Computed properties of Ir7Al3 (C2/m)

Ir7Al3 was built from Pt7Al3 (C2/m) by replacing Pt by Ir.

Method
The geometry is from PBEsol (GPAW, 550 eV cutoff) under symmetry constraints. Values from the machine-learned potential MACE-MPA-0 and r2SCAN (VASP) follow a separate relaxation.

Computing times, on virtual CPUs of a shared Intel Xeon server
Method | k-points | One run
PBEsol (GPAW) | 9×9×6 | 7.1 min on 8 CPUs
MS-B86bl (VASP) | 9×9×6 | not given
r2SCAN (VASP) | 9×9×6 | not given
MACE-MPA-0 | n/a | 1.1 s on 1 CPU
One run is the wall time to compute the 10-atom cell from scratch, at fixed geometry with those k-points, plus any analysis of its bands, orbitals and charges, which differs between methods.

The density of states is a broadened average over interpolated bands, and can be 20% or more from the value at the Fermi level itself.

Structure
The crystal is monoclinic (C2/m). Its primitive cell in POSCAR format:
Ir7Al3
1.0
6.7003 -2.038 -0.0558
6.7003 2.038 -0.0558
-1.3335 0 5.0742
Al Ir
3 7
Direct
0 0 0.5
0.1934 0.1934 0.1414
0.8066 0.8066 0.8586
0 0 0
0.2099 0.2099 0.6377
0.7901 0.7901 0.3623
0.381 0.381 0.1194
0.619 0.619 0.8806
0.4169 0.4169 0.6416
0.5831 0.5831 0.3584

Stability
At 0 K, MACE-MPA-0 finds no imaginary vibration in a supercell of 80 atoms.

Properties
Property | Method and value
Formation energy (eV/atom) | PBEsol gives −0.417, MACE-MPA-0 gives −0.448, r2SCAN gives −0.518
Volume per atom (Å³) | PBEsol gives 13.83, MACE-MPA-0 gives 14.20, r2SCAN gives 13.97
Bulk modulus (GPa) | MACE-MPA-0 gives 304
Density of states at E_F (states/eV per atom) | PBEsol gives 0.55, r2SCAN gives 0.48

It has no band gap in PBEsol, and the states at the Fermi level are mainly Ir d.